Tetragonal Rb2AsBr5 from first principles

This crystal was derived from Cs2AsBr5 (I4mm) by replacing Cs by Rb.

Our DFT code relaxed the cell in r2SCAN, with our DFT code's soft PAW datasets, plane waves to 500 eV, Gaussian smearing of 0.02 eV. That geometry also served for the hybrid HSE06 (our DFT code). A copy was also relaxed with PBEsol (VASP) and the machine-learned potential PET-OMat-S.

Computing times, on virtual CPUs of a shared AMD EPYC server
Method | k-points | One run
r2SCAN (our DFT code) | 4×4×4 | 43 s on 1 CPU
PBEsol (VASP) | 4×4×4 | not given
SCAN+rVV10 (VASP) | 4×4×4 | not given
M06-SX (VASP) | 3×3×3 | not given
HSE06 (our DFT code) | 3×3×3 | 61 s on 1 CPU
PET-OMat-S | n/a | under 1 s on 1 CPU
One run is the wall time to compute the 8-atom cell from scratch, at fixed geometry with those k-points, plus any analysis of its bands, orbitals and charges, which differs between methods.

The formation energy's elemental references include the Br2 molecule.

Tetragonal, I4mm (No. 107), with a = 7.919 Å, c = 9.426 Å
As 2a (0, 0, 0.763)
Br 2a (0, 0, 0.013), 8c (0.262, 0.262, 0.250)
Rb 4b (0, 1/2, 0.001)

As has 5 Br at 2.35 to 2.66 Å.

At 0 K, r2SCAN finds a vibration that is very soft or unstable.

Property | Method and value
Band gap (eV) | r2SCAN gives 2.85, HSE06 gives 3.39, PBEsol gives 2.48
Formation energy (eV/atom) | r2SCAN gives −1.379, PBEsol gives −1.258, PET-OMat-S gives −1.266
Volume per atom (Å³) | r2SCAN gives 36.94, PBEsol gives 35.60, PET-OMat-S gives 39.44
Bulk modulus (GPa) | PBEsol gives 11, PET-OMat-S gives 9
Harmonic-mean electron mass (m_e) | r2SCAN gives 0.665, PBEsol gives 0.641
Harmonic-mean hole mass (m_e) | r2SCAN gives 2.61, PBEsol gives 1.93
Long-wavelength refractive index | r2SCAN gives 1.81, PBEsol gives 1.90
Shear modulus (GPa) | PBEsol gives 6, PET-OMat-S gives 5
Debye temperature from elasticity (K) | PBEsol gives 130, PET-OMat-S gives 113

In r2SCAN the gap is indirect; the valence edge is mainly Br p; the conduction edge is mainly As p and Br p. BLYP in our DFT code disagrees on the harmonic-mean electron mass, giving 0.918 m_e.